Relaxed structures: Cd2ZnS2Se

A uniaxial stress strained Cd2ZnS2Se along [11-20]. Positive strain is tensile. Indices refer to the conventional cell of the ordered crystal (P3m1). The atoms and the rest of the lattice relaxed, so that the only stress is the imposed one.

Cd2ZnS2Se (P3m1), relaxed in PBE (VASP):
{"group": "P3m1", "cell": {"a": 4.146, "c": 10.174}, "sites": [["Cd", "1b", "1/3", "2/3", 0.3327], ["Cd", "1c", "2/3", "1/3", 0.6733], ["S", "1a", 0, 0, 0.7609], ["S", "1c", "2/3", "1/3", 0.4216], ["Se", "1b", "1/3", "2/3", 0.0695], ["Zn", "1a", 0, 0, 0.9919]]}

Cd2ZnS2Se (P3m1), relaxed in RPBE (GPAW):
{"group": "P3m1", "cell": {"a": 4.192, "c": 10.28}, "sites": [["Cd", "1b", "1/3", "2/3", 0.3332], ["Cd", "1c", "2/3", "1/3", 0.6732], ["S", "1a", 0, 0, 0.7602], ["S", "1c", "2/3", "1/3", 0.4215], ["Se", "1b", "1/3", "2/3", 0.0701], ["Zn", "1a", 0, 0, 0.9918]]}

Cd2ZnS2Se (P3m1), +1.2% uniaxial strain along [11-20], relaxed in PBE (VASP):
{"group": "Cm", "cell": {"a": 7.143, "b": 4.196, "c": 10.149, "beta": 90.46}, "sites": [["Cd", "2a", 0.1657, 0.5, 0.3263], ["Cd", "2a", 0.3323, 0, 0.6669], ["S", "2a", 0.0007, 0, 0.2395], ["S", "2a", 0.1673, 0.5, 0.5787], ["Se", "2a", 0.3341, 0, 0.9308], ["Zn", "2a", 0.4999, 0.5, 0.0079]]}

Cd2ZnS2Se (P3m1), +2.4% uniaxial strain along [11-20], relaxed in PBE (VASP):
{"group": "Cm", "cell": {"a": 7.103, "b": 4.246, "c": 10.124, "beta": 90.94}, "sites": [["Cd", "2a", 0.1647, 0.5, 0.3259], ["Cd", "2a", 0.3312, 0, 0.6664], ["S", "2a", 0.0015, 0, 0.2399], ["S", "2a", 0.1678, 0.5, 0.579], ["Se", "2a", 0.335, 0, 0.9311], ["Zn", "2a", 0.4999, 0.5, 0.0077]]}

Cd2ZnS2Se (P3m1), +3.6% uniaxial strain along [11-20], relaxed in PBE (VASP):
{"group": "Cm", "cell": {"a": 7.063, "b": 4.295, "c": 10.1, "beta": 91.43}, "sites": [["Cd", "2a", 0.1637, 0.5, 0.3255], ["Cd", "2a", 0.33, 0, 0.6659], ["S", "2a", 0.0022, 0, 0.2404], ["S", "2a", 0.1682, 0.5, 0.5794], ["Se", "2a", 0.3359, 0, 0.9313], ["Zn", "2a", 0.0001, 0, 0.0075]]}

Cd2ZnS2Se (P3m1), +3.6% uniaxial strain along [11-20], relaxed in RPBE (GPAW):
{"group": "Cm", "cell": {"a": 7.15, "b": 4.343, "c": 10.208, "beta": 91.33}, "sites": [["Cd", "2a", 0.164, 0.5, 0.3257], ["Cd", "2a", 0.3301, 0, 0.6654], ["S", "2a", 0.0021, 0, 0.241], ["S", "2a", 0.168, 0.5, 0.5794], ["Se", "2a", 0.3356, 0, 0.9307], ["Zn", "2a", 0.0003, 0, 0.0077]]}

Cd2ZnS2Se (P3m1), +3.6% uniaxial strain along [11-20], other dimensions held, relaxed in PBE (VASP):
{"group": "Cm", "cell": {"a": 7.181, "b": 4.295, "c": 10.174, "beta": 90.0}, "sites": [["Cd", "2a", 0.1629, 0.5, 0.6745], ["Cd", "2a", 0.3303, 0, 0.3343], ["S", "2a", 0.001, 0, 0.7596], ["S", "2a", 0.1682, 0.5, 0.4207], ["Se", "2a", 0.3366, 0, 0.0688], ["Zn", "2a", 0.001, 0, 0.9921]]}
